Relaxed structures: Hf4SSe6Te

Biaxial strain was applied to Hf4SSe6Te in the (001) plane. Positive strain is tensile. Indices refer to the conventional cell of the ordered crystal (Pm). The atoms and the rest of the lattice relaxed, so that the only stress is the imposed one.

Hf4SSe6Te (Pm), -1.2% biaxial strain in the (001) plane, relaxed in PBE+D3(BJ) (VASP):
{"group": "Pm", "cell": {"a": 6.349, "b": 3.671, "c": 12.382, "beta": 90.0}, "sites": [["Hf", "1a", 0.0023, 0, 0.9931], ["Hf", "1a", 0.9964, 0, 0.5094], ["Hf", "1b", 0.497, 0.5, 0.9925], ["Hf", "1b", 0.504, 0.5, 0.5085], ["S", "1b", 0.1654, 0.5, 0.8794], ["Se", "1a", 0.3314, 0, 0.6363], ["Se", "1a", 0.3359, 0, 0.1238], ["Se", "1a", 0.6653, 0, 0.3776], ["Se", "1a", 0.6675, 0, 0.8638], ["Se", "1b", 0.8312, 0.5, 0.1234], ["Se", "1b", 0.8357, 0.5, 0.6375], ["Te", "1b", 0.1678, 0.5, 0.3548]]}

Hf4SSe6Te (Pm), +1.2% biaxial strain in the (001) plane, relaxed in PBE+D3(BJ) (VASP):
{"group": "Pm", "cell": {"a": 6.503, "b": 3.76, "c": 12.261, "beta": 90.01}, "sites": [["Hf", "1a", 0.0025, 0, 0.007], ["Hf", "1a", 0.9958, 0, 0.4905], ["Hf", "1b", 0.4966, 0.5, 0.0075], ["Hf", "1b", 0.5043, 0.5, 0.4916], ["S", "1b", 0.1652, 0.5, 0.1182], ["Se", "1a", 0.3314, 0, 0.366], ["Se", "1a", 0.3358, 0, 0.878], ["Se", "1a", 0.6658, 0, 0.6205], ["Se", "1a", 0.6675, 0, 0.1343], ["Se", "1b", 0.8308, 0.5, 0.8785], ["Se", "1b", 0.8361, 0.5, 0.3644], ["Te", "1b", 0.1681, 0.5, 0.6436]]}

Hf4SSe6Te (Pm), +2.4% biaxial strain in the (001) plane, relaxed in PBE+D3(BJ) (VASP):
{"group": "Pm", "cell": {"a": 6.58, "b": 3.804, "c": 12.186, "beta": 90.02}, "sites": [["Hf", "1a", 0.0025, 0, 0.993], ["Hf", "1a", 0.9959, 0, 0.5092], ["Hf", "1b", 0.4964, 0.5, 0.9925], ["Hf", "1b", 0.5044, 0.5, 0.5082], ["S", "1b", 0.1652, 0.5, 0.883], ["Se", "1a", 0.3317, 0, 0.6329], ["Se", "1a", 0.3359, 0, 0.1211], ["Se", "1a", 0.6657, 0, 0.3803], ["Se", "1a", 0.6674, 0, 0.8668], ["Se", "1b", 0.831, 0.5, 0.1207], ["Se", "1b", 0.8362, 0.5, 0.6346], ["Te", "1b", 0.1676, 0.5, 0.3576]]}

Hf4SSe6Te (Pm), +2.4% biaxial strain in the (001) plane, other dimensions held, relaxed in PBE+D3(BJ) (VASP):
{"group": "Pm", "cell": {"a": 6.58, "b": 3.804, "c": 12.321, "beta": 90.01}, "sites": [["Hf", "1a", 0.0025, 0, 0.007], ["Hf", "1a", 0.996, 0, 0.4908], ["Hf", "1b", 0.4965, 0.5, 0.0074], ["Hf", "1b", 0.5043, 0.5, 0.4918], ["S", "1b", 0.1654, 0.5, 0.1159], ["Se", "1a", 0.3315, 0, 0.3682], ["Se", "1a", 0.3357, 0, 0.88], ["Se", "1a", 0.6658, 0, 0.6184], ["Se", "1a", 0.6675, 0, 0.1321], ["Se", "1b", 0.8309, 0.5, 0.8805], ["Se", "1b", 0.836, 0.5, 0.3667], ["Te", "1b", 0.1678, 0.5, 0.6413]]}
